Relaxed structures: Ba2TiO4

In Ba2TiO4, one Ba atom in 8 (6-fold site) was replaced by Na, Sc or Rb. All runs used one cell of 28 atoms, in which the atoms and the lattice relaxed.

Ba2TiO4 (P21/c), relaxed in PBEsol:
{"group": "P2_1/c", "cell": {"a": 6.103, "b": 7.614, "c": 11.736, "beta": 117.27}, "sites": [["Ba", "4e", 0.0233, 0.5014, 0.8007], ["Ba", "4e", 0.3046, 0.159, 0.0733], ["O", "4e", 0.1401, 0.6742, 0.6369], ["O", "4e", 0.2629, 0.6808, 0.4273], ["O", "4e", 0.2755, 0.0103, 0.5642], ["O", "4e", 0.3309, 0.2423, 0.8094], ["Ti", "4e", 0.3443, 0.7198, 0.0831]]}

Ba2TiO4 (P21/c), relaxed in HISS:
{"group": "P2_1/c", "cell": {"a": 6.146, "b": 7.645, "c": 11.815, "beta": 117.3}, "sites": [["Ba", "4e", 0.0221, 0.5026, 0.7993], ["Ba", "4e", 0.3039, 0.1607, 0.0728], ["O", "4e", 0.1445, 0.6763, 0.6371], ["O", "4e", 0.2651, 0.68, 0.4303], ["O", "4e", 0.2758, 0.0076, 0.5631], ["O", "4e", 0.3348, 0.2445, 0.81], ["Ti", "4e", 0.3446, 0.7192, 0.0832]]}

Rb substituting for Ba (6-fold site) in Ba2TiO4 (P21/c), 1 in 8, spin-polarized, relaxed in PBEsol:
28
Lattice="6.0982 -0.0448 0.0149 -0.0563 7.6694 -0.0221 0.5764 -0.0343 10.4856" pbc="T T T"
O 1.281 3.905 0.661
Ba 1.461 6.422 0.713
O 4.168 6.21 0.817
Ti 1.631 2.157 0.853
O 0.101 1.359 1.429
O 3.029 1.842 1.983
Ba 4.877 3.816 2.098
Ba 4.625 -0.037 3.096
O 0.341 5.834 3.216
O 3.127 5.078 3.609
Ti 1.75 5.934 4.355
O 5.336 2.343 4.476
Ba 1.899 2.626 4.457
O 2.266 0.049 4.648
O 4.361 7.589 5.819
O 1.459 5.121 5.936
Ti 4.882 1.674 6.097
Rb 4.756 4.981 6.086
O 3.35 2.423 6.675
O 6.263 1.762 7.269
Ba 2.027 7.591 7.388
Ba 1.764 3.801 8.363
O 3.442 5.859 8.763
O 6.47 6.266 9.007
Ti 4.974 5.452 9.649
Ba 5.198 1.153 9.737
O 2.542 1.374 9.71
O 5.277 3.683 9.786

Rb substituting for Ba (6-fold site) in Ba2TiO4 (P21/c), 1 in 8, spin-polarized, relaxed in r2SCAN:
28
Lattice="6.1389 -0.0545 -0.0073 -0.0682 7.7374 -0.0251 0.5417 -0.0396 10.5925" pbc="T T T"
O 1.302 3.933 0.668
Ba 1.462 6.474 0.726
O 4.219 6.257 0.796
Ti 1.634 2.177 0.851
O 0.108 1.392 1.459
O 3.042 1.837 1.959
Ba 4.893 3.847 2.106
Ba 4.661 -0.051 3.101
O 0.354 5.889 3.267
O 3.134 5.128 3.638
Ti 1.765 5.989 4.397
O 5.32 2.349 4.519
Ba 1.884 2.652 4.478
O 2.301 0.055 4.701
O 4.322 7.63 5.85
O 1.467 5.171 5.976
Ti 4.865 1.674 6.137
Rb 4.776 5.004 6.15
O 3.345 2.432 6.728
O 6.243 1.758 7.304
Ba 1.979 7.646 7.465
Ba 1.744 3.827 8.436
O 3.429 5.917 8.854
O 6.456 6.285 9.061
Ti 4.961 5.485 9.729
Ba 5.183 1.155 9.818
O 2.482 1.382 9.808
O 5.242 3.71 9.857

Rb substituting for Ba (6-fold site) in Ba2TiO4 (P21/c), 1 in 8, spin-polarized, relaxed in HSE06:
28
Lattice="6.1497 -0.0527 -0.0004 -0.0661 7.737 -0.0339 0.5546 -0.0513 10.5994" pbc="T T T"
O 1.298 3.924 0.64
Ba 1.466 6.45 0.709
Ti 1.638 2.183 0.849
O 4.202 6.253 0.791
O 0.112 1.402 1.441
O 3.03 1.872 1.978
Ba 4.902 3.86 2.117
Ba 4.68 -0.038 3.085
O 0.389 5.929 3.256
O 3.137 5.106 3.651
Ti 1.787 5.989 4.393
O 5.364 2.323 4.545
Ba 1.9 2.632 4.493
O 2.357 0.045 4.734
O 4.294 7.621 5.82
O 1.461 5.181 5.96
Ti 4.875 1.657 6.144
Rb 4.796 5.011 6.137
O 3.372 2.436 6.721
O 6.232 1.711 7.321
Ba 1.992 7.623 7.481
Ba 1.759 3.811 8.431
O 3.448 5.877 8.855
O 6.466 6.272 9.078
Ti 4.976 5.474 9.74
Ba 5.205 1.171 9.831
O 2.526 1.373 9.827
O 5.267 3.713 9.885

Rb substituting for Ba (6-fold site) in Ba2TiO4 (P21/c), 1 in 8, spin-polarized, relaxed in HISS:
28
Lattice="6.1318 -0.054 -0.0001 -0.0679 7.6967 -0.03 0.5535 -0.046 10.566" pbc="T T T"
O 1.291 3.906 0.637
Ba 1.452 6.434 0.717
Ti 1.636 2.176 0.842
O 4.193 6.233 0.78
O 0.127 1.397 1.454
O 3.034 1.86 1.949
Ba 4.901 3.845 2.12
Ba 4.591 7.641 3.045
O 0.391 5.892 3.245
O 3.137 5.096 3.647
Ti 1.784 5.975 4.386
O 5.331 2.319 4.538
Ba 1.898 2.606 4.453
O 2.368 0.039 4.729
O 4.314 7.557 5.835
O 1.458 5.167 5.948
Ti 4.859 1.666 6.131
Rb 4.779 4.96 6.111
O 3.357 2.414 6.699
O 6.202 1.719 7.299
Ba 1.972 7.584 7.459
Ba 1.736 3.803 8.395
O 3.437 5.854 8.826
O 6.434 6.245 9.047
Ti 4.954 5.448 9.707
Ba 5.188 1.154 9.823
O 2.502 1.364 9.797
O 5.25 3.697 9.852
